Mg4P2O (I4/mmm)

Mg4P2O was derived from Ca4Bi2O (I4mm) by replacing Ca by Mg, then replacing Bi by P.

How was it computed?
We optimised the atoms and lattice with plane-wave HSE06 in our DFT code, keeping the symmetry. For comparison we relaxed it with r2SCAN (our DFT code).

Computing times, on virtual CPUs of a shared AMD EPYC server
Method | k-points | One run
HSE06 (our DFT code) | 6×6×6 | 64 s on 2 CPUs
r2SCAN (our DFT code) | 6×6×6 | 22 s on 1 CPU
MS-PBEl (VASP) | 6×6×6 | not given
TPSS (VASP) | 6×6×6 | not given
r2SCANh (our DFT code) | 4×4×4 | 61 s on 1 CPU
One run is the wall time to compute the 7-atom cell from scratch, at fixed geometry with those k-points, plus any analysis of its bands, orbitals and charges, which differs between methods. Semilocal runs correct the energies, forces and stresses of r2SCANh (our DFT code) for a coarse k-mesh, and a single run's time leaves them out.

The formation energy's elemental references include orthorhombic P.

Where are the atoms?
The crystal is tetragonal (I4/mmm). Its primitive cell in JSON:
{"lattice_angstrom": [[0.0, -4.0168, 0.0], [-4.0168, 0.0, 0.0], [2.0084, -2.0084, -6.7022]], "species": ["O", "Mg", "Mg", "Mg", "Mg", "P", "P"], "fractional": [[0.1593, 0.8407, 0.6815], [0.9882, 0.0118, 0.0235], [0.3303, 0.6697, 0.3394], [0.6593, 0.8407, 0.6815], [0.1593, 0.3407, 0.6815], [0.5206, 0.4794, 0.9587], [0.7979, 0.2021, 0.4042]]}

What does the calculation predict?
Property | Method and value
Band gap (eV) | HSE06 gives 2.25, r2SCAN gives 1.98
Formation energy (eV/atom) | HSE06 gives −1.271, r2SCAN gives −1.342
Volume per atom (Å³) | HSE06 gives 15.45, r2SCAN gives 15.48

In HSE06 the gap is indirect. Local-orbital PBEsol in the program SIESTA disagrees on the band gap, giving 1.38 eV. LDA in our DFT code disagrees on the band gap, giving 1.41 eV. r2SCAN+D4 in our DFT code has no result, as its dispersion term jumps near this geometry.

What is known of its stability?
At 0 K, HSE06 finds no imaginary vibration at the zone centre, though the machine-learned potential MACE-MPA-0 finds it unstable, with imaginary vibration in a supercell of 28 atoms (down to 58i cm⁻¹).